Relaxed structures: YZnGa2

One point defect at a time was put into YZnGa2: Zn vacancy; Ga-on-Zn antisite; Zn-on-Y antisite. The perfect cell has 32 atoms. Its lattice was held, and the atoms relaxed.

A neutral Zn vacancy in YZnGa2 (P4/mmm), 32-atom cell, relaxed in r2SCAN:
{"group": "I4/mmm", "cell": {"a": 8.484, "c": 16.7}, "sites": [["Ga", "16n", 0, 0.2469, 0.1242], ["Ga", "16n", 0, 0.2516, 0.3727], ["Y", "8f", 0.25, 0.25, 0.25], ["Y", "8h", 0.2447, 0.2447, 0.5], ["Zn", "2a", 0, 0, 0], ["Zn", "4c", 0, 0.5, 0], ["Zn", "4d", 0, 0.5, 0.25], ["Zn", "4e", 0, 0, 0.2465]]}

A neutral Zn vacancy in YZnGa2 (P4/mmm), 32-atom cell, relaxed in PBEsol:
{"group": "I4/mmm", "cell": {"a": 8.403, "c": 16.566}, "sites": [["Ga", "16n", 0, 0.2475, 0.1241], ["Ga", "16n", 0, 0.2508, 0.3728], ["Y", "8f", 0.25, 0.25, 0.25], ["Y", "8h", 0.2445, 0.2445, 0.5], ["Zn", "2a", 0, 0, 0], ["Zn", "4c", 0, 0.5, 0], ["Zn", "4d", 0, 0.5, 0.25], ["Zn", "4e", 0, 0, 0.2462]]}

A neutral Ga-on-Zn antisite in YZnGa2 (P4/mmm), 32-atom cell, relaxed in r2SCAN:
{"group": "I4/mmm", "cell": {"a": 8.484, "c": 16.7}, "sites": [["Ga", "2b", 0, 0, 0.5], ["Ga", "16n", 0, 0.2488, 0.1246], ["Ga", "16n", 0, 0.2551, 0.3739], ["Y", "8f", 0.25, 0.25, 0.25], ["Y", "8h", 0.2484, 0.2484, 0.5], ["Zn", "2a", 0, 0, 0], ["Zn", "4c", 0, 0.5, 0], ["Zn", "4d", 0, 0.5, 0.25], ["Zn", "4e", 0, 0, 0.2519]]}

A neutral Ga-on-Zn antisite in YZnGa2 (P4/mmm), 32-atom cell, relaxed in PBEsol:
{"group": "I4/mmm", "cell": {"a": 8.403, "c": 16.566}, "sites": [["Ga", "2b", 0, 0, 0.5], ["Ga", "16n", 0, 0.2487, 0.1246], ["Ga", "16n", 0, 0.2547, 0.3739], ["Y", "8f", 0.25, 0.25, 0.25], ["Y", "8h", 0.2485, 0.2485, 0.5], ["Zn", "2a", 0, 0, 0], ["Zn", "4c", 0, 0.5, 0], ["Zn", "4d", 0, 0.5, 0.25], ["Zn", "4e", 0, 0, 0.2518]]}

A neutral Zn-on-Y antisite in YZnGa2 (P4/mmm), 32-atom cell, relaxed in r2SCAN:
{"group": "I4/mmm", "cell": {"a": 8.484, "c": 16.7}, "sites": [["Ga", "16n", 0, 0.2428, 0.1219], ["Ga", "16n", 0, 0.2505, 0.3753], ["Y", "2b", 0, 0, 0.5], ["Y", "4c", 0, 0.5, 0], ["Y", "4d", 0, 0.5, 0.25], ["Y", "4e", 0, 0, 0.2522], ["Zn", "2a", 0, 0, 0], ["Zn", "8f", 0.25, 0.25, 0.25], ["Zn", "8h", 0.2393, 0.2393, 0]]}

A neutral Zn-on-Y antisite in YZnGa2 (P4/mmm), 32-atom cell, relaxed in PBEsol:
{"group": "I4/mmm", "cell": {"a": 8.403, "c": 16.566}, "sites": [["Ga", "16n", 0, 0.2435, 0.1223], ["Ga", "16n", 0, 0.2506, 0.3753], ["Y", "2b", 0, 0, 0.5], ["Y", "4c", 0, 0.5, 0], ["Y", "4d", 0, 0.5, 0.25], ["Y", "4e", 0, 0, 0.2523], ["Zn", "2a", 0, 0, 0], ["Zn", "8f", 0.25, 0.25, 0.25], ["Zn", "8h", 0.2406, 0.2406, 0]]}
